Relaxed structures: FePtPdNi

In FePtPdNi, every Fe atom was replaced by Cr, Mn or Co. Each began in the structure of FePtPdNi, and the atoms and the lattice relaxed within its symmetry.

FePtPdNi (P2/m), spin-polarized, relaxed in r2SCAN (VASP):
{"group": "P2/m", "cell": {"a": 4.542, "b": 2.708, "c": 4.715, "beta": 111.11}, "sites": [["Fe", "1a", 0, 0, 0], ["Ni", "1f", 0, 0.5, 0.5], ["Pd", "1e", 0.5, 0.5, 0], ["Pt", "1g", 0.5, 0, 0.5]]}

CrPtPdNi (P2/m), spin-polarized, not the ground state, relaxed in PBEsol (VASP):
{"group": "P2/m", "cell": {"a": 4.469, "b": 2.754, "c": 4.589, "beta": 108.91}, "sites": [["Cr", "1a", 0, 0, 0], ["Ni", "1f", 0, 0.5, 0.5], ["Pd", "1e", 0.5, 0.5, 0], ["Pt", "1g", 0.5, 0, 0.5]]}

MnPtPdNi (P2/m), spin-polarized, relaxed in PBEsol (VASP):
{"group": "P2/m", "cell": {"a": 4.498, "b": 2.748, "c": 4.622, "beta": 109.02}, "sites": [["Mn", "1a", 0, 0, 0], ["Ni", "1f", 0, 0.5, 0.5], ["Pd", "1e", 0.5, 0.5, 0], ["Pt", "1g", 0.5, 0, 0.5]]}

CoPtPdNi (P2/m), spin-polarized, relaxed in PBEsol (VASP):
{"group": "P2/m", "cell": {"a": 4.475, "b": 2.66, "c": 4.623, "beta": 110.52}, "sites": [["Co", "1a", 0, 0, 0], ["Ni", "1f", 0, 0.5, 0.5], ["Pd", "1e", 0.5, 0.5, 0], ["Pt", "1g", 0.5, 0, 0.5]]}
